Relaxed structures: In3Ga3P2Sb4

In In3Ga3P2Sb4, one In atom in 9 (site 1 of 3) was replaced by Cd, Sn or Pb. All runs used one cell of 36 atoms, in which the atoms and the lattice relaxed.

In3Ga3P2Sb4 (Cm), relaxed in HSE06:
{"group": "Cm", "cell": {"a": 14.474, "b": 4.324, "c": 12.273, "beta": 115.58}, "sites": [["Ga", "2a", 0.1808, 0.5, 0.3522], ["Ga", "2a", 0.3401, 0, 0.6667], ["Ga", "2a", 0.4972, 0.5, 0.9794], ["In", "2a", 0.1527, 0.5, 0.8319], ["In", "2a", 0.3382, 0, 0.1675], ["In", "2a", 0.4859, 0.5, 0.5048], ["P", "2a", 0.3303, 0.5, 0.5521], ["P", "2a", 0.4908, 0, 0.867], ["Sb", "2a", 0.0097, 0.5, 0.3814], ["Sb", "2a", 0.1633, 0, 0.2104], ["Sb", "2a", 0.1721, 0, 0.7053], ["Sb", "2a", 0.3389, 0.5, 0.0314]]}

In3Ga3P2Sb4 (Cm), relaxed in HSE12:
{"group": "Cm", "cell": {"a": 14.441, "b": 4.312, "c": 12.245, "beta": 115.59}, "sites": [["Ga", "2a", 0.1806, 0.5, 0.352], ["Ga", "2a", 0.34, 0, 0.6666], ["Ga", "2a", 0.4972, 0.5, 0.9794], ["In", "2a", 0.1528, 0.5, 0.832], ["In", "2a", 0.3382, 0, 0.1675], ["In", "2a", 0.486, 0.5, 0.5049], ["P", "2a", 0.3303, 0.5, 0.552], ["P", "2a", 0.4908, 0, 0.867], ["Sb", "2a", 0.0097, 0.5, 0.3813], ["Sb", "2a", 0.1633, 0, 0.2103], ["Sb", "2a", 0.1722, 0, 0.7054], ["Sb", "2a", 0.339, 0.5, 0.0315]]}

Cd substituting for In (site 1 of 3) in In3Ga3P2Sb4 (Cm), 1 in 9, relaxed in r2SCAN:
36
Lattice="-7.2859 -6.4454 0.0361 -7.2859 6.4454 0.0361 5.3432 0 -11.0388" pbc="T T T"
Sb 2.839 0 -10.692
Sb -4.42 -2.092 -10.626
Sb -4.42 2.092 -10.626
In -5.209 -4.268 -9.163
In -5.209 4.268 -9.163
Cd -5.301 0 -9.116
Sb -0.683 -2.151 -8.695
Sb -0.683 2.151 -8.695
Sb -7.997 0 -8.647
Ga -8.498 -2.14 -7.097
Ga -1.193 0 -7.116
Ga -8.498 2.14 -7.097
Sb -3.842 -4.28 -6.79
Sb -3.817 0 -6.843
Sb -3.842 4.28 -6.79
In 2.427 0 -5.466
In -4.867 -2.114 -5.433
In -4.867 2.114 -5.433
P -7.371 -2.144 -4.899
P -0.07 0 -4.926
P -7.371 2.144 -4.899
Ga -7.814 -4.297 -3.629
Ga -7.831 0 -3.633
Ga -7.814 4.297 -3.629
Sb -3.175 -2.151 -3.237
Sb -10.468 0 -3.195
Sb -3.175 2.151 -3.237
In -4.156 -4.295 -1.803
In -4.183 0 -1.836
In -4.156 4.295 -1.803
P -6.694 -4.304 -1.429
P -6.709 0 -1.436
P -6.694 4.304 -1.429
Ga -7.218 -2.16 -0.201
Ga 0.073 0 -0.209
Ga -7.218 2.16 -0.201

Cd substituting for In (site 1 of 3) in In3Ga3P2Sb4 (Cm), 1 in 9, relaxed in PBEsol:
36
Lattice="-7.2531 -6.4111 0.0379 -7.2531 6.4111 0.0379 5.3222 0 -10.9781" pbc="T T T"
Sb -4.395 -2.066 -10.561
Sb 2.832 0 -10.638
Sb -4.395 2.066 -10.561
In -5.186 -4.242 -9.113
Cd -5.293 0 -9.054
In -5.186 4.242 -9.113
Sb -0.684 -2.139 -8.65
Sb -7.971 0 -8.599
Sb -0.684 2.139 -8.65
Ga -8.452 -2.131 -7.051
Ga -1.177 0 -7.075
Ga -8.452 2.131 -7.051
Sb -3.795 0 -6.809
Sb -3.819 -4.253 -6.748
Sb -3.819 4.253 -6.748
In -4.85 -2.098 -5.397
In 2.409 0 -5.438
In -4.85 2.098 -5.397
P -7.339 -2.131 -4.864
P -0.072 0 -4.894
P -7.339 2.131 -4.864
Ga -7.767 -4.273 -3.61
Ga -7.788 0 -3.612
Ga -7.767 4.273 -3.61
Sb -3.151 -2.14 -3.217
Sb -10.416 0 -3.177
Sb -3.151 2.14 -3.217
In -4.143 -4.272 -1.79
In -4.171 0 -1.829
In -4.143 4.272 -1.79
P -6.666 -4.281 -1.417
P -6.682 0 -1.422
P -6.666 4.281 -1.417
Ga -7.178 -2.148 -0.204
Ga 0.08 0 -0.218
Ga -7.178 2.148 -0.204

Cd substituting for In (site 1 of 3) in In3Ga3P2Sb4 (Cm), 1 in 9, relaxed in HSE06:
36
Lattice="-7.2837 -6.4427 0.0361 -7.2837 6.4427 0.0361 5.3415 0 -11.0379" pbc="T T T"
Sb 2.833 0 -10.69
Sb -4.422 -2.095 -10.628
Sb -4.422 2.095 -10.628
In -5.208 -4.267 -9.162
In -5.208 4.267 -9.162
Cd -5.297 0 -9.115
Sb -0.68 -2.15 -8.696
Sb -0.68 2.15 -8.696
Sb -7.996 0 -8.647
Ga -8.498 -2.139 -7.101
Ga -1.192 0 -7.12
Ga -8.498 2.139 -7.101
Sb -3.845 -4.278 -6.79
Sb -3.817 0 -6.837
Sb -3.845 4.278 -6.79
In 2.429 0 -5.467
In -4.864 -2.114 -5.433
In -4.864 2.114 -5.433
P -7.366 -2.143 -4.9
P -0.066 0 -4.927
P -7.366 2.143 -4.9
Ga -7.812 -4.295 -3.629
Ga -7.828 0 -3.632
Ga -7.812 4.295 -3.629
Sb -3.178 -2.15 -3.235
Sb -10.469 0 -3.196
Sb -3.178 2.15 -3.235
In -4.154 -4.294 -1.803
In -4.18 0 -1.836
In -4.154 4.294 -1.803
P -6.688 -4.303 -1.427
P -6.703 0 -1.433
P -6.688 4.303 -1.427
Ga -7.215 -2.16 -0.197
Ga 0.071 0 -0.203
Ga -7.215 2.16 -0.197

Cd substituting for In (site 1 of 3) in In3Ga3P2Sb4 (Cm), 1 in 9, relaxed in HSE12:
36
Lattice="-7.2659 -6.4251 0.0357 -7.2659 6.4251 0.0357 5.3281 0 -11.0097" pbc="T T T"
Sb 2.825 0 -10.663
Sb -4.411 -2.092 -10.602
Sb -4.411 2.092 -10.602
In -5.196 -4.256 -9.139
Cd -5.282 0 -9.094
In -5.196 4.256 -9.139
Sb -0.679 -2.144 -8.674
Sb -0.679 2.144 -8.674
Sb -7.976 0 -8.626
Ga -8.478 -2.133 -7.085
Ga -1.191 0 -7.103
Ga -8.478 2.133 -7.085
Sb -3.836 -4.267 -6.774
Sb -3.808 0 -6.819
Sb -3.836 4.267 -6.774
In 2.424 0 -5.452
In -4.852 -2.109 -5.42
In -4.852 2.109 -5.42
P -7.348 -2.137 -4.888
P -0.066 0 -4.915
P -7.348 2.137 -4.888
Ga -7.794 -4.283 -3.619
Ga -7.81 0 -3.623
Ga -7.794 4.283 -3.619
Sb -3.171 -2.144 -3.228
Sb -10.443 0 -3.187
Sb -3.171 2.144 -3.228
In -4.143 -4.282 -1.799
In -4.168 0 -1.831
In -4.143 4.282 -1.799
P -6.672 -4.291 -1.423
P -6.686 0 -1.43
P -6.672 4.291 -1.423
Ga -7.197 -2.154 -0.195
Ga 0.071 0 -0.2
Ga -7.197 2.154 -0.195

Sn substituting for In (site 1 of 3) in In3Ga3P2Sb4 (Cm), 1 in 9, relaxed in r2SCAN:
36
Lattice="-7.2185 -6.5302 0.0054 -7.2185 6.5302 0.0054 5.2469 0 -11.1031" pbc="T T T"
Sb -4.463 -2.199 -10.763
Sb -4.463 2.199 -10.763
Sb 2.776 0 -10.748
In -5.2 -4.369 -9.219
Sn -5.173 0 -9.243
In -5.2 4.369 -9.219
Sb -0.743 -2.177 -8.753
Sb -7.962 0 -8.751
Sb -0.743 2.177 -8.753
Ga -8.392 -2.193 -7.161
Ga -1.177 0 -7.197
Ga -8.392 2.193 -7.161
Sb -3.815 -4.369 -6.864
Sb -3.815 4.369 -6.864
Sb -3.835 0 -6.828
In -4.833 -2.214 -5.482
In 2.378 0 -5.493
In -4.833 2.214 -5.482
P -7.331 -2.182 -4.95
P -0.129 0 -4.968
P -7.331 2.182 -4.95
Ga -7.766 -4.355 -3.707
Ga -7.755 0 -3.701
Ga -7.766 4.355 -3.707
Sb -3.185 -2.174 -3.256
Sb -10.402 0 -3.265
Sb -3.185 2.174 -3.256
In -4.166 -4.364 -1.885
In -4.135 0 -1.852
In -4.166 4.364 -1.885
P -6.69 -4.347 -1.476
P -6.668 0 -1.472
P -6.69 4.347 -1.476
Ga 0.096 0 -0.291
Ga -7.102 -2.159 -0.246
Ga -7.102 2.159 -0.246

Sn substituting for In (site 1 of 3) in In3Ga3P2Sb4 (Cm), 1 in 9, relaxed in PBEsol:
36
Lattice="-7.1877 -6.4954 0.0058 -7.1877 6.4954 0.0058 5.2252 0 -11.0384" pbc="T T T"
Sb -4.442 -2.193 -10.709
Sb 2.765 0 -10.687
Sb -4.442 2.193 -10.709
In -5.182 -4.345 -9.162
Sn -5.148 0 -9.188
In -5.182 4.345 -9.162
Sb -0.747 -2.167 -8.707
Sb -7.935 0 -8.705
Sb -0.747 2.167 -8.707
Ga -1.167 0 -7.153
Ga -8.348 -2.179 -7.118
Ga -8.348 2.179 -7.118
Sb -3.793 -4.348 -6.821
Sb -3.812 0 -6.777
Sb -3.793 4.348 -6.821
In 2.359 0 -5.462
In -4.818 -2.204 -5.448
In -4.818 2.204 -5.448
P -7.302 -2.171 -4.913
P -0.131 0 -4.931
P -7.302 2.171 -4.913
Ga -7.727 -4.332 -3.686
Ga -7.713 0 -3.681
Ga -7.727 4.332 -3.686
Sb -10.351 0 -3.253
Sb -3.166 -2.162 -3.237
Sb -3.166 2.162 -3.237
In -4.155 -4.344 -1.878
In -4.155 4.344 -1.878
In -4.124 0 -1.842
P -6.664 -4.323 -1.463
P -6.642 0 -1.459
P -6.664 4.323 -1.463
Ga 0.1 0 -0.289
Ga -7.069 -2.149 -0.247
Ga -7.069 2.149 -0.247

Sn substituting for In (site 1 of 3) in In3Ga3P2Sb4 (Cm), 1 in 9, relaxed in HSE06:
36
Lattice="-7.2136 -6.5292 0.0052 -7.2136 6.5292 0.0052 5.243 0 -11.107" pbc="T T T"
Sb -4.465 -2.195 -10.762
Sb 2.769 0 -10.75
Sb -4.465 2.195 -10.762
In -5.196 -4.368 -9.223
Sn -5.175 0 -9.247
In -5.196 4.368 -9.223
Sb -0.74 -2.177 -8.758
Sb -7.955 0 -8.756
Sb -0.74 2.177 -8.758
Ga -8.388 -2.193 -7.168
Ga -1.176 0 -7.205
Ga -8.388 2.193 -7.168
Sb -3.818 -4.368 -6.867
Sb -3.818 4.368 -6.867
Sb -3.838 0 -6.837
In -4.827 -2.212 -5.486
In 2.379 0 -5.496
In -4.827 2.212 -5.486
P -7.323 -2.181 -4.955
P -0.126 0 -4.972
P -7.323 2.181 -4.955
Ga -7.76 -4.354 -3.709
Ga -7.75 0 -3.702
Ga -7.76 4.354 -3.709
Sb -3.188 -2.174 -3.257
Sb -10.401 0 -3.266
Sb -3.188 2.174 -3.257
In -4.161 -4.363 -1.884
In -4.13 0 -1.854
In -4.161 4.363 -1.884
P -6.682 -4.346 -1.474
P -6.66 0 -1.471
P -6.682 4.346 -1.474
Ga 0.097 0 -0.287
Ga -7.096 -2.159 -0.241
Ga -7.096 2.159 -0.241

Sn substituting for In (site 1 of 3) in In3Ga3P2Sb4 (Cm), 1 in 9, relaxed in HSE12:
36
Lattice="-7.1946 -6.515 0.005 -7.1946 6.515 0.005 5.2289 0 -11.0801" pbc="T T T"
Sb -4.453 -2.189 -10.735
Sb 2.762 0 -10.723
Sb -4.453 2.189 -10.735
In -5.183 -4.358 -9.202
Sn -5.162 0 -9.225
In -5.183 4.358 -9.202
Sb -0.738 -2.172 -8.737
Sb -7.934 0 -8.735
Sb -0.738 2.172 -8.737
Ga -8.367 -2.189 -7.152
Ga -1.174 0 -7.188
Ga -8.367 2.189 -7.152
Sb -3.81 -4.359 -6.851
Sb -3.81 4.359 -6.851
Sb -3.83 0 -6.823
In -4.813 -2.206 -5.473
In 2.374 0 -5.481
In -4.813 2.206 -5.473
P -0.125 0 -4.961
P -7.304 -2.176 -4.944
P -7.304 2.176 -4.944
Ga -7.74 -4.344 -3.7
Ga -7.73 0 -3.694
Ga -7.74 4.344 -3.7
Sb -10.374 0 -3.256
Sb -3.18 -2.169 -3.249
Sb -3.18 2.169 -3.249
In -4.149 -4.353 -1.878
In -4.149 4.353 -1.878
In -4.118 0 -1.848
P -6.664 -4.336 -1.471
P -6.643 0 -1.468
P -6.664 4.336 -1.471
Ga 0.098 0 -0.287
Ga -7.076 -2.154 -0.241
Ga -7.076 2.154 -0.241

Pb substituting for In (site 1 of 3) in In3Ga3P2Sb4 (Cm), 1 in 9, relaxed in r2SCAN:
36
Lattice="-7.2353 -6.5375 0.0077 -7.2353 6.5375 0.0077 5.2627 0 -11.1221" pbc="T T T"
Sb -4.45 -2.243 -10.811
Sb 2.777 0 -10.77
Sb -4.45 2.243 -10.811
In -5.212 -4.376 -9.235
Pb -5.191 0 -9.245
In -5.212 4.376 -9.235
Sb -0.742 -2.18 -8.767
Sb -0.742 2.18 -8.767
Sb -8.051 0 -8.747
Ga -8.428 -2.201 -7.165
Ga -1.161 0 -7.2
Ga -8.428 2.201 -7.165
Sb -3.835 -4.364 -6.872
Sb -3.835 4.364 -6.872
Sb -3.805 0 -6.779
In -4.851 -2.215 -5.479
In 2.397 0 -5.504
In -4.851 2.215 -5.479
P -7.352 -2.183 -4.955
P -0.109 0 -4.971
P -7.352 2.183 -4.955
Ga -7.78 -4.363 -3.709
Ga -7.772 0 -3.701
Ga -7.78 4.363 -3.709
Sb -3.187 -2.175 -3.261
Sb -10.417 0 -3.271
Sb -3.187 2.175 -3.261
In -4.169 -4.371 -1.896
In -4.145 0 -1.86
In -4.169 4.371 -1.896
P -6.693 -4.358 -1.481
P -6.679 0 -1.475
P -6.693 4.358 -1.481
Ga -7.111 -2.169 -0.25
Ga 0.084 0 -0.292
Ga -7.111 2.169 -0.25

Pb substituting for In (site 1 of 3) in In3Ga3P2Sb4 (Cm), 1 in 9, relaxed in PBEsol:
36
Lattice="-7.2043 -6.5033 0.0075 -7.2043 6.5033 0.0075 5.2399 0 -11.053" pbc="T T T"
Sb -4.432 -2.237 -10.754
Sb -4.432 2.237 -10.754
Sb 2.767 0 -10.705
In -5.196 -4.353 -9.176
Pb -5.166 0 -9.187
In -5.196 4.353 -9.176
Sb -0.747 -2.17 -8.717
Sb -8.023 0 -8.699
Sb -0.747 2.17 -8.717
Ga -1.151 0 -7.153
Ga -8.383 -2.187 -7.119
Ga -8.383 2.187 -7.119
Sb -3.812 -4.342 -6.829
Sb -3.812 4.342 -6.829
Sb -3.784 0 -6.726
In 2.377 0 -5.471
In -4.837 -2.206 -5.444
In -4.837 2.206 -5.444
P -7.323 -2.172 -4.916
P -0.112 0 -4.932
P -7.323 2.172 -4.916
Ga -7.74 -4.34 -3.688
Ga -7.729 0 -3.68
Ga -7.74 4.34 -3.688
Sb -10.365 0 -3.258
Sb -3.168 -2.163 -3.242
Sb -3.168 2.163 -3.242
In -4.159 -4.351 -1.891
In -4.159 4.351 -1.891
In -4.134 0 -1.848
P -6.667 -4.335 -1.466
P -6.653 0 -1.461
P -6.667 4.335 -1.466
Ga -7.078 -2.158 -0.252
Ga 0.088 0 -0.291
Ga -7.078 2.158 -0.252

Pb substituting for In (site 1 of 3) in In3Ga3P2Sb4 (Cm), 1 in 9, relaxed in HSE06:
36
Lattice="-7.2286 -6.5362 0.0072 -7.2286 6.5362 0.0072 5.257 0 -11.1262" pbc="T T T"
Sb -4.455 -2.236 -10.808
Sb 2.77 0 -10.772
Sb -4.455 2.236 -10.808
Pb -5.191 0 -9.25
In -5.207 -4.375 -9.239
In -5.207 4.375 -9.239
Sb -0.739 -2.18 -8.772
Sb -8.037 0 -8.754
Sb -0.739 2.18 -8.772
Ga -8.42 -2.201 -7.172
Ga -1.162 0 -7.208
Ga -8.42 2.201 -7.172
Sb -3.836 -4.364 -6.876
Sb -3.836 4.364 -6.876
Sb -3.812 0 -6.793
In -4.843 -2.213 -5.484
In 2.396 0 -5.506
In -4.843 2.213 -5.484
P -7.341 -2.183 -4.961
P -0.108 0 -4.976
P -7.341 2.183 -4.961
Ga -7.772 -4.361 -3.711
Ga -7.765 0 -3.703
Ga -7.772 4.361 -3.711
Sb -3.189 -2.175 -3.263
Sb -10.414 0 -3.271
Sb -3.189 2.175 -3.263
In -4.163 -4.369 -1.895
In -4.139 0 -1.86
In -4.163 4.369 -1.895
P -6.684 -4.356 -1.479
P -6.67 0 -1.473
P -6.684 4.356 -1.479
Ga 0.086 0 -0.289
Ga -7.103 -2.167 -0.244
Ga -7.103 2.167 -0.244

Pb substituting for In (site 1 of 3) in In3Ga3P2Sb4 (Cm), 1 in 9, relaxed in HSE12:
36
Lattice="-7.2093 -6.5215 0.0072 -7.2093 6.5215 0.0072 5.243 0 -11.0992" pbc="T T T"
Sb -4.443 -2.228 -10.779
Sb -4.443 2.228 -10.779
Sb 2.764 0 -10.745
In -5.193 -4.365 -9.219
Pb -5.177 0 -9.228
In -5.193 4.365 -9.219
Sb -0.737 -2.175 -8.751
Sb -0.737 2.175 -8.751
Sb -8.013 0 -8.734
Ga -8.398 -2.196 -7.156
Ga -1.16 0 -7.192
Ga -8.398 2.196 -7.156
Sb -3.827 -4.353 -6.86
Sb -3.827 4.353 -6.86
Sb -3.804 0 -6.778
In -4.829 -2.208 -5.47
In 2.391 0 -5.493
In -4.829 2.208 -5.47
P -0.108 0 -4.965
P -7.322 -2.177 -4.949
P -7.322 2.177 -4.949
Ga -7.751 -4.351 -3.702
Ga -7.745 0 -3.695
Ga -7.751 4.351 -3.702
Sb -3.181 -2.17 -3.254
Sb -10.388 0 -3.262
Sb -3.181 2.17 -3.254
In -4.151 -4.359 -1.889
In -4.127 0 -1.855
In -4.151 4.359 -1.889
P -6.666 -4.347 -1.475
P -6.652 0 -1.47
P -6.666 4.347 -1.475
Ga 0.087 0 -0.289
Ga -7.083 -2.162 -0.244
Ga -7.083 2.162 -0.244
